Relaxed structures: Pd3Sn

In Pd3Sn, one Sn atom in 8 was replaced by Mg or Pt. All runs used one cell of 32 atoms, in which the atoms and the lattice relaxed.

Pd3Sn (Pm-3m), relaxed in SG4 (VASP):
{"group": "Pm-3m", "cell": {"a": 3.972}, "sites": [["Pd", "3c", 0, 0.5, 0.5], ["Sn", "1a", 0, 0, 0]]}

Pd3Sn (Pm-3m), relaxed in r2SCAN+D3(BJ) (our DFT code):
{"group": "Pm-3m", "cell": {"a": 3.979}, "sites": [["Pd", "3c", 0, 0.5, 0.5], ["Sn", "1a", 0, 0, 0]]}

Pd3Sn (Pm-3m), relaxed in HISS (our DFT code):
{"group": "Pm-3m", "cell": {"a": 3.99}, "sites": [["Pd", "3c", 0, 0.5, 0.5], ["Sn", "1a", 0, 0, 0]]}

Mg substituting for Sn in Pd3Sn (Pm-3m), 1 in 8, spin-polarized, relaxed in r2SCAN (our DFT code):
{"group": "Pm-3m", "cell": {"a": 7.988}, "sites": [["Mg", "1a", 0, 0, 0], ["Pd", "12i", 0, 0.2493, 0.2493], ["Pd", "12j", 0.25, 0.25, 0.5], ["Sn", "1b", 0.5, 0.5, 0.5], ["Sn", "3c", 0, 0.5, 0.5], ["Sn", "3d", 0, 0, 0.5]]}

Mg substituting for Sn in Pd3Sn (Pm-3m), 1 in 8, spin-polarized, relaxed in PBEsol (our DFT code):
{"group": "Pm-3m", "cell": {"a": 7.935}, "sites": [["Mg", "1a", 0, 0, 0], ["Pd", "12i", 0, 0.2494, 0.2494], ["Pd", "12j", 0.25, 0.25, 0.5], ["Sn", "1b", 0.5, 0.5, 0.5], ["Sn", "3c", 0, 0.5, 0.5], ["Sn", "3d", 0, 0, 0.5]]}

Mg substituting for Sn in Pd3Sn (Pm-3m), 1 in 8, spin-polarized, relaxed in r2SCAN+D3(BJ) (our DFT code):
{"group": "Pm-3m", "cell": {"a": 7.94}, "sites": [["Mg", "1a", 0, 0, 0], ["Pd", "12i", 0, 0.2492, 0.2492], ["Pd", "12j", 0.25, 0.25, 0.5], ["Sn", "1b", 0.5, 0.5, 0.5], ["Sn", "3c", 0, 0.5, 0.5], ["Sn", "3d", 0, 0, 0.5]]}

Pt substituting for Sn in Pd3Sn (Pm-3m), 1 in 8, relaxed in r2SCAN (our DFT code):
{"group": "Pm-3m", "cell": {"a": 7.98}, "sites": [["Pd", "12i", 0, 0.2496, 0.2496], ["Pd", "12j", 0.25, 0.25, 0.5], ["Pt", "1a", 0, 0, 0], ["Sn", "1b", 0.5, 0.5, 0.5], ["Sn", "3c", 0, 0.5, 0.5], ["Sn", "3d", 0, 0, 0.5]]}

Pt substituting for Sn in Pd3Sn (Pm-3m), 1 in 8, relaxed in PBEsol (our DFT code):
{"group": "Pm-3m", "cell": {"a": 7.925}, "sites": [["Pd", "12i", 0, 0.2491, 0.2491], ["Pd", "12j", 0.2499, 0.2499, 0.5], ["Pt", "1a", 0, 0, 0], ["Sn", "1b", 0.5, 0.5, 0.5], ["Sn", "3c", 0, 0.5, 0.5], ["Sn", "3d", 0, 0, 0.5]]}

Pt substituting for Sn in Pd3Sn (Pm-3m), 1 in 8, relaxed in SG4 (VASP):
{"group": "Pm-3m", "cell": {"a": 7.922}, "sites": [["Pd", "12i", 0, 0.249, 0.249], ["Pd", "12j", 0.2498, 0.2498, 0.5], ["Pt", "1a", 0, 0, 0], ["Sn", "1b", 0.5, 0.5, 0.5], ["Sn", "3c", 0, 0.5, 0.5], ["Sn", "3d", 0, 0, 0.5]]}

Pt substituting for Sn in Pd3Sn (Pm-3m), 1 in 8, relaxed in r2SCAN+D3(BJ) (our DFT code):
{"group": "Pm-3m", "cell": {"a": 7.933}, "sites": [["Pd", "12i", 0, 0.2497, 0.2497], ["Pd", "12j", 0.25, 0.25, 0.5], ["Pt", "1a", 0, 0, 0], ["Sn", "1b", 0.5, 0.5, 0.5], ["Sn", "3c", 0, 0.5, 0.5], ["Sn", "3d", 0, 0, 0.5]]}

Pt substituting for Sn in Pd3Sn (Pm-3m), 1 in 8, relaxed in HSE06 (our DFT code):
{"group": "Pm-3m", "cell": {"a": 7.97}, "sites": [["Pd", "12i", 0, 0.25, 0.25], ["Pd", "12j", 0.2501, 0.2501, 0.5], ["Pt", "1a", 0, 0, 0], ["Sn", "1b", 0.5, 0.5, 0.5], ["Sn", "3c", 0, 0.5, 0.5], ["Sn", "3d", 0, 0, 0.5]]}
